LiGaSe2 (Pccm)

This crystal was derived from AgBSe2 (C2/c) by replacing B by Ga, then replacing Ag by Li, then rearranging the Ga and Li atoms into a pattern of space group Pban.

VASP relaxed the cell in r2SCAN+D3(BJ), with PBE PAW potentials (Li_sv, Ga_d, Se), a 520 eV cutoff, Gaussian smearing of 0.1 eV. That geometry also served for the hybrid HSE06+D3(BJ) (VASP). A copy was also relaxed with rev-vdW-DF2 (VASP).

Computing times, on virtual CPUs of a shared Intel Xeon server
Method | k-points | One run
r2SCAN+D3(BJ) (VASP) | 6×6×4 | not given
r2SCAN+D3(BJ) (GPAW) | 6×6×4 | 4.3 min on 8 CPUs
rev-vdW-DF2 (VASP) | 6×6×4 | not given
HSE06+D3(BJ) (VASP) | 3×3×2 | not given
One run is the wall time to compute the 16-atom cell from scratch, at fixed geometry with those k-points, plus any analysis of its bands, orbitals and charges, which differs between methods.

Band gap (eV): r2SCAN+D3(BJ) gives 1.95, HSE06+D3(BJ) gives 2.54, rev-vdW-DF2 gives 1.33
Formation energy (eV/atom): r2SCAN+D3(BJ) gives −0.950, rev-vdW-DF2 gives −0.800
Volume per atom (Å³): r2SCAN+D3(BJ) gives 23.20, rev-vdW-DF2 gives 23.51
Harmonic-mean electron mass (m_e): r2SCAN+D3(BJ) gives 0.516

In r2SCAN+D3(BJ) the valence edge is mainly Se p; the conduction edge is mainly Ga s and Se p.

A sample of this composition has been made, with a cell that fits I-42d (Jomaa, 2023).

In r2SCAN+D3(BJ) another ordering, of space group Ibam, lies 22 meV/atom lower.

The crystal is orthorhombic (Pccm). Its 16-atom cell in POSCAR format:
LiGaSe2
1.0
-3.5109 0 4.9618
4.9583 0 3.5084
0 10.0541 0
Ga Li Se
4 4 8
Direct
0.75 0.5 0
0.75 0 0.5
0.75 0.5 0.5
0.75 0 0
0.25 0 0.5
0.25 0.5 0
0.25 0 0
0.25 0.5 0.5
0.9766 0.75 0.8708
0.5234 0.25 0.3708
0.9766 0.25 0.1292
0.5234 0.75 0.6292
0.5234 0.25 0.8708
0.9766 0.75 0.3708
0.5234 0.75 0.1292
0.9766 0.25 0.6292